Trigonal La3GdO6 from first principles

The starting structure is that of La2O3 (P-3m1), with 1/4 of the La replaced by Gd in one ordered arrangement.

Method
VASP relaxed the cell in LDA, with PBE PAW potentials (O, La, Gd), a 520 eV cutoff, Gaussian smearing of 0.02 eV. That geometry also served for the hybrid PBE0 (VASP). A copy was also relaxed with the machine-learned potential MACE-MPA-0.

Computing times, on virtual CPUs of a shared server
Method | k-points | One run
LDA (VASP) | 8×8×2 | 6.5 min on 16 CPUs
SCAN (VASP) | 8×8×2 | 27 min on 8 CPUs
PBE0 (VASP) | 4×4×1 | 13 min on 8 CPUs
MACE-MPA-0 | n/a | under 1 s on 1 CPU
One run is the wall time to compute the 10-atom cell from scratch, at fixed geometry with those k-points, plus any analysis of its bands, orbitals and charges, which differs between methods.

LDA: Without U the 4f levels lie too near the Fermi level. PBE0: An open 4f shell can settle in one of several states. The spins were started parallel, and another order may lie lower.

Structure
The crystal is trigonal, P3m1 (No. 156), with a = 3.837 Å, c = 11.790 Å. Its sites are O 1b (1/3, 2/3, 0.1859), 1a (0, 0, 0.3318), 1c (2/3, 1/3, 0.0056), 1b (1/3, 2/3, 0.6730), 1a (0, 0, 0.8211), 1c (2/3, 1/3, 0.4946); La 1a (0, 0, 0.1258), 1b (1/3, 2/3, 0.8747), 1a (0, 0, 0.6125); Gd 1b (1/3, 2/3, 0.3750). La has 7 O at 2.30 to 2.70 Å; Gd has 7 O at 2.23 to 2.63 Å.

Properties
Property | LDA | PBE0 | MACE-MPA-0
Band gap (eV) | 3.12 | 6.23 | n/a
Formation energy (eV/atom) | −3.805 | n/a | −3.587
Spin moment per atom (μB) | 0.70 | 0.70 | n/a
Volume per atom (Å³) | 15.04 | n/a | 16.01
Bulk modulus (GPa) | n/a | n/a | 113

In LDA the valence edge is mainly O p; the conduction edge is mainly Gd f.

Stability
At 0 K, MACE-MPA-0 finds no imaginary vibration in a supercell of 40 atoms.